Computed properties of Mg4MnCd3S4Te4 (Cm)

This crystal was built from MgCdSTe (Pmc21; itself made from CdS by substitution) by replacing 25% of the Cd by Mn in an ordered pattern.

The geometry is from HSE06 (VASP, 500 eV cutoff) under symmetry constraints. Values from r2SCAN (VASP) and the machine-learned potential SevenNet-0 follow a separate relaxation.

Computing times, on virtual CPUs of a shared Intel Xeon server
Method | k-points | One run
HSE06 (VASP) | 2×2×2 | not given
r2SCAN (VASP) | 4×4×4 | not given
SevenNet-0 | n/a | under 1 s on 1 CPU
PBEsol+DMFT (w2dynamics) | 6×6×6 | 18 min on 16 CPUs
One run is the wall time to compute the 16-atom cell from scratch, at fixed geometry with those k-points, plus any analysis of its bands, orbitals and charges, which differs between methods. Semilocal runs correct the energies, forces and stresses of HSE06 (VASP) for a coarse k-mesh, and a single run's time leaves them out. DMFT's k-points and times are for primitive cells, which can have fewer atoms, and one run covers its bands and all the iterations of its loop.

Spin-orbit coupling is left out of the properties listed below, though the crystal holds Te. The formation energy's elemental references include antiferromagnetic fcc Mn and the S8 molecule. The HSE06 k-mesh is coarse, which can put its gap about 0.1 eV off. The spins were started parallel, and another order may lie lower.

data_Mg4MnCd3S4Te4
_symmetry_space_group_name_H-M 'Cm'
_symmetry_Int_Tables_number 8
_cell_length_a 14.045
_cell_length_b 8.7
_cell_length_c 10.236
_cell_angle_alpha 90
_cell_angle_beta 133.19
_cell_angle_gamma 90
loop_
_atom_site_label
_atom_site_fract_x
_atom_site_fract_y
_atom_site_fract_z
Mg1 0.0576 0.2517 0.64
Mg2 0.1692 0.2498 0.3627
S1 0.3929 0.2546 0.66
S2 0.4863 0.2494 0.3453
Mn1 0.9179 0 0.8052
Cd1 0.4176 0 0.8169
Cd2 0.8542 0 0.1827
Cd3 0.3513 0 0.1877
Te1 0.7262 0 0.8188
Te2 0.2196 0 0.8221
Te3 0.6515 0 0.18
Te4 0.1416 0 0.1706

Property | HSE06 | r2SCAN | SevenNet-0
Band gap (eV) | 2.24 | 1.78 | n/a
Formation energy (eV/atom) | −0.989 | −1.013 | −0.822
Spin moment per atom (μB) | 0.31 | 0.31 | n/a
Volume per atom (Å³) | 28.49 | 28.38 | 28.93

In HSE06 the valence edge is mainly Te p; the conduction edge is mainly Cd s, Te s and S s. PBEsol in the program VASP disagrees on the band gap, giving 1.11 eV. Dynamical mean-field theory (PBEsol+DMFT in w2dynamics; U = 6 eV and J = 0.76 eV on Mn d; a static U of 3 eV on S p and 2 eV on Te p) describes the paramagnet at 600 K. Such results depend on U and J, and a gap is typically 0.6 eV off. The paramagnet is an insulator, whose states are 6% Mn d just below the gap and 0% just above. It has a gap of about 2.0 eV and unscreened d moments of up to 4.8 μB.

At 0 K, SevenNet-0 finds no imaginary vibration at the zone centre.